Relaxed structures: YSi

In YSi, a fraction x of the Y atoms was replaced by Lu. Every composition used one cell of 8 atoms with 4 of these sites, and the atoms and the lattice relaxed.

YSi (P21/m), relaxed in r2SCAN (our DFT code):
{"group": "P2_1/m", "cell": {"a": 4.287, "b": 3.84, "c": 5.698, "beta": 112.09}, "sites": [["Si", "2e", 0.4245, 0.25, 0.8487], ["Y", "2e", 0.1403, 0.25, 0.2806]]}

YSi (P21/m), relaxed in PBEsol (our DFT code):
{"group": "P2_1/m", "cell": {"a": 4.234, "b": 3.806, "c": 5.641, "beta": 112.04}, "sites": [["Si", "2e", 0.4239, 0.25, 0.8476], ["Y", "2e", 0.1403, 0.25, 0.2807]]}

YSi (P21/m), relaxed in optPBE-vdW (VASP):
{"group": "P2_1/m", "cell": {"a": 4.292, "b": 3.854, "c": 5.707, "beta": 112.08}, "sites": [["Si", "2e", 0.4229, 0.25, 0.8455], ["Y", "2e", 0.1404, 0.25, 0.2807]]}

YSi (P21/m), relaxed in r2SCAN+SOC (our DFT code):
{"group": "P2_1/m", "cell": {"a": 4.286, "b": 3.841, "c": 5.699, "beta": 112.09}, "sites": [["Si", "2e", 0.4244, 0.25, 0.8487], ["Y", "2e", 0.1404, 0.25, 0.2807]]}

YSi (P21/m), relaxed in HISS (our DFT code):
{"group": "P2_1/m", "cell": {"a": 4.274, "b": 3.817, "c": 5.677, "beta": 112.11}, "sites": [["Si", "2e", 0.4244, 0.25, 0.8491], ["Y", "2e", 0.1404, 0.25, 0.2807]]}

YSi (P21/m), relaxed in HSE06 (our DFT code):
{"group": "P2_1/m", "cell": {"a": 4.275, "b": 3.827, "c": 5.685, "beta": 112.08}, "sites": [["Si", "2e", 0.4239, 0.25, 0.8481], ["Y", "2e", 0.1404, 0.25, 0.2807]]}

Y3LuSi4 (Cm), relaxed in PBEsol (our DFT code):
{"group": "Cm", "cell": {"a": 8.402, "b": 7.57, "c": 5.602, "beta": 112.03}, "sites": [["Lu", "2a", 0.3057, 0.5, 0.722], ["Si", "2a", 0.1617, 0, 0.1494], ["Si", "2a", 0.1649, 0.5, 0.157], ["Si", "4b", 0.0864, 0.2506, 0.8456], ["Y", "2a", 0.3043, 0, 0.7178], ["Y", "4b", 0.4453, 0.2499, 0.2814]]}

Y3LuSi4 (Cm), relaxed in optPBE-vdW (VASP):
{"group": "Cm", "cell": {"a": 8.524, "b": 7.667, "c": 5.671, "beta": 112.08}, "sites": [["Lu", "2a", 0.3054, 0.5, 0.7212], ["Si", "2a", 0.1625, 0, 0.1518], ["Si", "2a", 0.1652, 0.5, 0.159], ["Si", "4b", 0.0859, 0.2504, 0.8437], ["Y", "2a", 0.3044, 0, 0.718], ["Y", "4b", 0.4453, 0.2501, 0.2813]]}

Y3LuSi4 (Cm), relaxed in r2SCAN+SOC (our DFT code):
{"group": "Cm", "cell": {"a": 8.497, "b": 7.635, "c": 5.655, "beta": 112.07}, "sites": [["Lu", "2a", 0.3057, 0.5, 0.7223], ["Si", "2a", 0.1611, 0, 0.1477], ["Si", "2a", 0.1648, 0.5, 0.1563], ["Si", "4b", 0.0866, 0.2506, 0.8465], ["Y", "2a", 0.3043, 0, 0.7177], ["Y", "4b", 0.4454, 0.2499, 0.2815]]}

YLuSi2 (Pm), relaxed in r2SCAN (our DFT code):
{"group": "Pm", "cell": {"a": 4.213, "b": 3.797, "c": 5.612, "beta": 112.05}, "sites": [["Lu", "1a", 0.1396, 0, 0.2791], ["Si", "1a", 0.4238, 0, 0.8473], ["Si", "1b", 0.5777, 0.5, 0.1558], ["Y", "1b", 0.8589, 0.5, 0.7178]]}

YLuSi2 (Pm), relaxed in PBEsol (our DFT code):
{"group": "Pm", "cell": {"a": 4.167, "b": 3.765, "c": 5.561, "beta": 112.0}, "sites": [["Lu", "1a", 0.1397, 0, 0.2795], ["Si", "1a", 0.4232, 0, 0.846], ["Si", "1b", 0.5781, 0.5, 0.1566], ["Y", "1b", 0.859, 0.5, 0.7179]]}

YLuSi2 (Pm), relaxed in optPBE-vdW (VASP):
{"group": "Pm", "cell": {"a": 4.23, "b": 3.814, "c": 5.632, "beta": 112.05}, "sites": [["Lu", "1a", 0.14, 0, 0.28], ["Si", "1a", 0.422, 0, 0.8438], ["Si", "1b", 0.5789, 0.5, 0.1581], ["Y", "1b", 0.8591, 0.5, 0.7181]]}

YLuSi2 (started in Pm), relaxed in r2SCAN+SOC (our DFT code):
{"group": "Amm2", "cell": {"a": 3.795, "b": 4.21, "c": 10.399}, "sites": [["Lu", "2b", 0.5, 0, 0.1396], ["Si", "2a", 0, 0, 0.5779], ["Si", "2b", 0.5, 0, 0.4237], ["Y", "2a", 0, 0, 0.8589]]}

YLuSi2 (Pm), relaxed in HISS (our DFT code):
{"group": "Pm", "cell": {"a": 4.215, "b": 3.78, "c": 5.607, "beta": 112.08}, "sites": [["Lu", "1a", 0.1401, 0, 0.2801], ["Si", "1a", 0.4236, 0, 0.8475], ["Si", "1b", 0.5773, 0.5, 0.1544], ["Y", "1b", 0.8589, 0.5, 0.7179]]}

YLuSi2 (Pm), relaxed in HSE06 (our DFT code):
{"group": "Pm", "cell": {"a": 4.219, "b": 3.792, "c": 5.619, "beta": 112.05}, "sites": [["Lu", "1a", 0.1402, 0, 0.2804], ["Si", "1a", 0.423, 0, 0.8463], ["Si", "1b", 0.5777, 0.5, 0.1552], ["Y", "1b", 0.859, 0.5, 0.7181]]}

YLu3Si4 (Cm), relaxed in PBEsol (our DFT code):
{"group": "Cm", "cell": {"a": 8.264, "b": 7.488, "c": 5.519, "beta": 111.99}, "sites": [["Lu", "2a", 0.1947, 0, 0.2793], ["Lu", "4b", 0.055, 0.25, 0.7198], ["Si", "2a", 0.334, 0, 0.8382], ["Si", "2a", 0.3372, 0.5, 0.8466], ["Si", "4b", 0.4141, 0.2493, 0.1563], ["Y", "2a", 0.1961, 0.5, 0.2837]]}

YLu3Si4 (Cm), relaxed in optPBE-vdW (VASP):
{"group": "Cm", "cell": {"a": 8.396, "b": 7.583, "c": 5.594, "beta": 112.05}, "sites": [["Lu", "2a", 0.1949, 0, 0.2798], ["Lu", "4b", 0.0549, 0.2498, 0.7194], ["Si", "2a", 0.3338, 0, 0.8369], ["Si", "2a", 0.3366, 0.5, 0.8448], ["Si", "4b", 0.4145, 0.2495, 0.1581], ["Y", "2a", 0.1959, 0.5, 0.2834]]}

YLu3Si4 (Cm), relaxed in r2SCAN+SOC (our DFT code):
{"group": "Cm", "cell": {"a": 8.341, "b": 7.539, "c": 5.561, "beta": 112.03}, "sites": [["Lu", "2a", 0.1946, 0, 0.279], ["Lu", "4b", 0.055, 0.25, 0.7201], ["Si", "2a", 0.334, 0, 0.8384], ["Si", "2a", 0.3378, 0.5, 0.848], ["Si", "4b", 0.4137, 0.2493, 0.1552], ["Y", "2a", 0.1962, 0.5, 0.284]]}

LuSi (P21/m), relaxed in r2SCAN (our DFT code):
{"group": "P2_1/m", "cell": {"a": 4.136, "b": 3.749, "c": 5.518, "beta": 112.01}, "sites": [["Lu", "2e", 0.1403, 0.75, 0.2807], ["Si", "2e", 0.4211, 0.75, 0.8424]]}

LuSi (P21/m), relaxed in PBEsol (our DFT code):
{"group": "P2_1/m", "cell": {"a": 4.096, "b": 3.721, "c": 5.476, "beta": 111.96}, "sites": [["Lu", "2e", 0.1405, 0.25, 0.2809], ["Si", "2e", 0.4208, 0.25, 0.8415]]}

LuSi (P21/m), relaxed in optPBE-vdW (VASP):
{"group": "P2_1/m", "cell": {"a": 4.165, "b": 3.77, "c": 5.553, "beta": 112.02}, "sites": [["Lu", "2e", 0.1406, 0.75, 0.2812], ["Si", "2e", 0.4199, 0.75, 0.84]]}

LuSi (started in P21/m), relaxed in r2SCAN+SOC (our DFT code):
{"group": "Cmcm", "cell": {"a": 4.13, "b": 10.221, "c": 3.745}, "sites": [["Lu", "4c", 0, 0.1403, 0.25], ["Si", "4c", 0, 0.4212, 0.25]]}

LuSi (started in P21/m), relaxed in HISS (our DFT code):
{"group": "Cmcm", "cell": {"a": 4.155, "b": 10.258, "c": 3.74}, "sites": [["Lu", "4c", 0, 0.1408, 0.75], ["Si", "4c", 0, 0.4219, 0.75]]}

LuSi (started in P21/m), relaxed in HSE06 (our DFT code):
{"group": "Cmcm", "cell": {"a": 4.162, "b": 10.291, "c": 3.754}, "sites": [["Lu", "4c", 0, 0.1408, 0.75], ["Si", "4c", 0, 0.4214, 0.75]]}
